Magnetic moments of NaFe6Ag4 (Fddd)

The starting structure is that of KAu4Sn6 (Fddd), with Sn replaced by Fe, K replaced by Na, and Au replaced by Ag.

Method
VASP relaxed the atoms and the lattice in PBE, with PBE PAW potentials (Na_pv, Fe_pv, Ag), a 520 eV cutoff, Gaussian smearing of 0.1 eV and 5×5×5 k-points along the computed cell's own vectors. The spins are collinear and spin–orbit coupling is left out, so no moment has an orbital part. An atom's moment is the part within a sphere round it, so the atoms' moments needn't add up to the cell's. In a test, such moments on V to Ni lay typically 0.2 to 0.4 μB from measured ordered moments. In a test, a search of spin orders like the one below ended with antiparallel spins for three in four known antiferromagnets, and with parallel ones for seven in eight ferromagnets.

Computing times, on virtual CPUs of a shared server
Method | k-points | Work | Runs | Total CPU time
PBE (VASP) | 5×5×5 | 1 cell of 22 atoms, relaxed | 4 | 10 h
A total includes any relaxation, mostly from another method's geometry, and further runs for band edges, spin states, other properties or references, whose cells and meshes can differ.

A machine-learned potential finds that the relaxed structure, once disturbed, distorts and gains about 131 meV per atom or more. The atoms moved far, or the cell changed much in shape, as it relaxed. So its bonds may not be those of the starting structure. The PBE formation energy is against the pure elements, each relaxed by the same method, and has no fitted corrections. In a test on known compounds, such values lay typically 0.05 eV per atom from measured enthalpies, and over 0.18 in one case of ten.

Structure
The crystal is orthorhombic, Fddd (No. 70, origin choice 1), with a = 7.668 Å, b = 9.839 Å, c = 20.151 Å. These and the sites are of the conventional cell, and the computed one has 22 atoms.

Element | Site | Position | Spin moment in PBE (μB)
Na | 8a | 0, 0, 0 | −0.01
Fe | 32h | 0.1543, 0.0151, 0.5986 | 2.74
Fe | 16f | 0, 0.3912, 0 | 2.54
Ag | 16g | 0, 0, 0.1505 | 0.01
Ag | 16g | 0, 0, 0.2864 | 0.04

Results
Property | Method and value
Net spin moment of the 22-atom cell | PBE gives 32.50 μB
Formation energy | PBE gives 0.501 eV/atom
Volume | PBE gives 17.28 Å³ per atom

In PBE the state given has parallel spins, and no gap or one of under 0.1 eV. Its spins started with sizes of 3 μB on Fe. The crystal was first relaxed from a start with parallel spins, and two other patterns of signs were then tried at that geometry. The first state is the one given. The nearest other had antiparallel spins that don't cancel, with a net moment of 26.84 μB for this cell, and lay 70 meV per atom of Fe above it. An order that wasn't tried may lie lower. The relaxation kept the symmetry of the atoms and their starting spins. Any distortions of under 0.02 Å were then averaged out.

As the formation energy is positive, the crystal is unstable against its elements in this method.